Relaxed structures: Ti3GeO8

In Ti3GeO8, every Ti atom was replaced by Sn or Hf. Each began in the structure of Ti3GeO8, and the atoms and the lattice relaxed within its symmetry.

Ti3GeO8 (Cm), relaxed in PBE (Quantum ESPRESSO):
{"group": "Cm", "cell": {"a": 12.143, "b": 3.734, "c": 6.582, "beta": 106.74}, "sites": [["Ge", "2a", 0.1015, 0, 0.6983], ["O", "2a", 0.0609, 0, 0.3818], ["O", "2a", 0.1307, 0, 0.9923], ["O", "2a", 0.1365, 0.5, 0.7026], ["O", "2a", 0.2353, 0.5, 0.3422], ["O", "2a", 0.2607, 0, 0.6741], ["O", "2a", 0.3593, 0, 0.2919], ["O", "2a", 0.3757, 0.5, 0.0026], ["O", "2a", 0.4426, 0.5, 0.6307], ["Ti", "2a", 0.1904, 0, 0.2659], ["Ti", "2a", 0.3094, 0.5, 0.7254], ["Ti", "2a", 0.3971, 0.5, 0.2922]]}

Sn3GeO8 (Cm), relaxed in PBE (Quantum ESPRESSO):
{"group": "Cm", "cell": {"a": 12.799, "b": 3.956, "c": 6.755, "beta": 107.13}, "sites": [["Ge", "2a", 0.1003, 0, 0.7028], ["O", "2a", 0.0645, 0, 0.3979], ["O", "2a", 0.1242, 0, 0.9741], ["O", "2a", 0.1364, 0.5, 0.7028], ["O", "2a", 0.2348, 0.5, 0.3516], ["O", "2a", 0.256, 0, 0.6597], ["O", "2a", 0.3522, 0, 0.2907], ["O", "2a", 0.3967, 0.5, 0.0069], ["O", "2a", 0.4446, 0.5, 0.622], ["Sn", "2a", 0.1882, 0, 0.2721], ["Sn", "2a", 0.3039, 0.5, 0.7232], ["Sn", "2a", 0.3981, 0.5, 0.2962]]}

Hf3GeO8 (Cm), relaxed in PBE (Quantum ESPRESSO):
{"group": "Cm", "cell": {"a": 12.876, "b": 3.909, "c": 6.875, "beta": 107.26}, "sites": [["Ge", "2a", 0.0995, 0, 0.7007], ["Hf", "2a", 0.1883, 0, 0.2665], ["Hf", "2a", 0.3063, 0.5, 0.7194], ["Hf", "2a", 0.4003, 0.5, 0.2976], ["O", "2a", 0.0641, 0, 0.3935], ["O", "2a", 0.1325, 0, 0.9771], ["O", "2a", 0.1348, 0.5, 0.6979], ["O", "2a", 0.2367, 0.5, 0.3488], ["O", "2a", 0.2548, 0, 0.6636], ["O", "2a", 0.3551, 0, 0.2961], ["O", "2a", 0.3797, 0.5, 0.0048], ["O", "2a", 0.448, 0.5, 0.6341]]}

Sn3GeO8 (Cm), held on the lattice of Ti3GeO8, relaxed in PBE (Quantum ESPRESSO):
{"group": "Cm", "cell": {"a": 12.143, "b": 3.734, "c": 6.582, "beta": 106.74}, "sites": [["Ge", "2a", 0.0935, 0, 0.6967], ["O", "2a", 0.058, 0, 0.4013], ["O", "2a", 0.1248, 0.5, 0.6963], ["O", "2a", 0.1683, 0, 0.9674], ["O", "2a", 0.2223, 0.5, 0.3424], ["O", "2a", 0.2561, 0, 0.6492], ["O", "2a", 0.3503, 0, 0.3009], ["O", "2a", 0.4196, 0.5, 0.017], ["O", "2a", 0.4387, 0.5, 0.6294], ["Sn", "2a", 0.175, 0, 0.2589], ["Sn", "2a", 0.3029, 0.5, 0.7466], ["Sn", "2a", 0.3905, 0.5, 0.294]]}
